Crystal record: Ga5AlN4P2 (P3m1)

The starting structure is that of GaN (P6_3mc), with 1/6 of the Ga replaced by Al and 1/3 of the N replaced by P in one ordered arrangement.

We optimised the atoms and lattice with plane-wave PBE in VASP, keeping the symmetry. For comparison we relaxed it with the machine-learned potential PET-MAD-S 1.6.

Computing times, on virtual CPUs of a shared server
Method | k-points | One run
PBE (VASP) | 11×11×2 | 5.2 min on 1 CPU
r2SCAN (VASP) | 11×11×2 | 5.3 min on 8 CPUs
PET-MAD-S 1.6 | n/a | under 1 s on 1 CPU
One run is the wall time to compute the 12-atom cell from scratch, at fixed geometry with those k-points, plus any analysis of its bands, orbitals and charges, which differs between methods.

The density of states is a broadened average over interpolated bands, and can be 20% or more from the value at the Fermi level itself. The formation energy's elemental references include orthorhombic P.

data_Ga5AlN4P2
_symmetry_space_group_name_H-M 'P3m1'
_symmetry_Int_Tables_number 156
_cell_length_a 3.413
_cell_length_b 3.413
_cell_length_c 17.05
_cell_angle_alpha 90
_cell_angle_beta 90
_cell_angle_gamma 120
loop_
_atom_site_label
_atom_site_fract_x
_atom_site_fract_y
_atom_site_fract_z
N1 0 0 0.6976
N2 0.3333 0.6667 0.5481
N3 0 0 0.0503
N4 0.3333 0.6667 0.2004
Al1 0 0 0.5198
P1 0.3333 0.6667 0.8763
P2 0 0 0.3797
Ga1 0 0 0.8141
Ga2 0.3333 0.6667 0.6648
Ga3 0.3333 0.6667 0.3163
Ga4 0 0 0.1664
Ga5 0.3333 0.6667 0.0161

At 0 K, PET-MAD-S 1.6 finds no imaginary vibration in a supercell of 48 atoms.

Formation energy (eV/atom): PBE gives −0.329, PET-MAD-S 1.6 gives −0.495
Volume per atom (Å³): PBE gives 14.34, PET-MAD-S 1.6 gives 13.83
Bulk modulus (GPa): PET-MAD-S 1.6 gives 139
Density of states within 0.4 eV of E_F (states/eV per atom): PBE gives 0.07

It has no band gap in PBE.